Crystal record: In3Ga2AlAsN5 (P3m1)

This crystal was modelled from In3Ga2AlSb6 (P3m1; itself made from InSb by substitution) by rearranging the Al and Ga atoms into a pattern of space group P3m1, then replacing Sb by As, then replacing 83.3% of the As by N in an ordered pattern.

How was it computed?
PBEsol: plane-wave DFT, gave the structure
PET-MAD-S 1.6: machine-learned potential, relaxed for itself

Computing times, on virtual CPUs of a shared Intel Xeon (Granite Rapids) server
Method | k-points | One run
PBEsol | 7×7×1 | 3.4 min on 1 CPU
r2SCAN | 7×7×1 | 1.8 min on 1 CPU
PET-MAD-S 1.6 | n/a | under 1 s on 1 CPU
One run is the wall time to compute the 24-atom cell from scratch, at fixed geometry with those k-points, plus any analysis of its bands, orbitals and charges, which differs between methods.

What does the calculation predict?
Method | Formation energy (eV/atom) | Volume per atom (Å³) | Bulk modulus (GPa)
PBEsol | −0.181 | 14.98 | n/a
PET-MAD-S 1.6 | −0.296 | 14.97 | 131

It has no band gap in PBEsol.

What is known of its stability?
At 0 K, PET-MAD-S 1.6 finds no imaginary vibration at the zone centre. Its PBEsol energy of mixing from In3Ga2AlAs6 and In3Ga2AlN6 in the P3m1 structure is +146 meV/atom.

Where are the atoms?
The crystal is trigonal (P3m1). Its primitive cell in extended XYZ format, in Å:
24
Lattice="3.4486 0 0 -1.7243 2.9866 0 0 0 34.8983" pbc="T T T"
Al 1.724 0.996 5.838
Al 1.724 0.996 14.953
Ga 1.724 0.996 23.258
Ga 0 1.991 11.188
Ga 0 1.991 28.66
Ga 1.724 0.996 32.418
In 0 0 0.218
In 0 0 17.612
In 0 1.991 3.143
In 0 1.991 20.53
In 0 0 8.475
In 0 0 25.947
N 0 0 2.35
N 0 0 19.738
N 0 1.991 5.33
N 0 1.991 22.702
N 1.724 0.996 7.712
N 1.724 0.996 25.196
N 0 0 10.676
N 0 0 28.156
N 1.724 0.996 16.795
N 1.724 0.996 34.314
As 0 1.991 13.677
As 0 1.991 31.168